Magnetic moments of Eu2Zn2In (P4/mbm)

The starting structure is that of Lu2Pd2In (P4/mbm), with Lu replaced by Eu, and Pd replaced by Zn.

Method
VASP relaxed the atoms and the lattice in PBE+U, with PBE PAW potentials (Zn, In_d, Eu), a 520 eV cutoff, Gaussian smearing of 0.1 eV, U = 6 eV on Eu f and 3×3×7 k-points along the computed cell's own vectors. The spins are collinear and spin–orbit coupling is left out, so no moment has an orbital part. An atom's moment is the part within a sphere round it, so the atoms' moments needn't add up to the cell's. In a test, a search of spin orders like the one below ended with antiparallel spins for three in four known antiferromagnets, and with parallel ones for seven in eight ferromagnets.

Computing times, on virtual CPUs of a shared server
Method | k-points | Work | Runs | Total CPU time
PBE+U (VASP) | 3×3×7 | 1 cell of 10 atoms, relaxed | 10 | 29 h
A total includes any relaxation, mostly from another method's geometry, and further runs for band edges, spin states, other properties or references, whose cells and meshes can differ.

The PBE+U formation energy is against the pure elements, each relaxed by the same method, and has no fitted corrections. In a test on known compounds, such values lay typically 0.05 eV per atom from measured enthalpies, and over 0.18 in one case of ten. It doesn't show whether the crystal is stable against other compounds.

Structure
The crystal is tetragonal (P4/mbm). Its 10-atom cell in JSON:
{"lattice_angstrom": [[8.1202, 0.0, 0.0], [0.0, 8.1202, 0.0], [0.0, 0.0, 4.1922]], "species": ["Zn", "Zn", "Zn", "Zn", "In", "In", "Eu", "Eu", "Eu", "Eu"], "fractional": [[0.114, 0.386, 0.0], [0.386, 0.886, 0.0], [0.614, 0.114, 0.0], [0.886, 0.614, 0.0], [0.0, 0.0, 0.0], [0.5, 0.5, 0.0], [0.8181, 0.3181, 0.5], [0.6819, 0.8181, 0.5], [0.3181, 0.1819, 0.5], [0.1819, 0.6819, 0.5]]}

Spin moments in μB, in the same order of atoms:
PBE+U: 0.02 0.02 0.02 0.02 0.00 0.00 6.76 6.76 6.76 6.76

Results
Net spin moment of the 10-atom cell: PBE+U gives 29.29 μB
Formation energy: PBE+U gives −0.287 eV/atom
Volume: PBE+U gives 27.64 Å³ per atom

In PBE+U the state given has parallel spins, and no gap or one of under 0.1 eV. Its spins started with sizes of 7 μB on Eu. The crystal was first relaxed from a start with parallel spins, and two other patterns of signs were then tried at that geometry. The first state is the one given. The nearest other had antiparallel spins that cancel, and lay 14 meV per atom of Eu above it. An order that wasn't tried may lie lower. The relaxation kept the symmetry of the atoms and their starting spins. Any distortions of under 0.02 Å were then averaged out.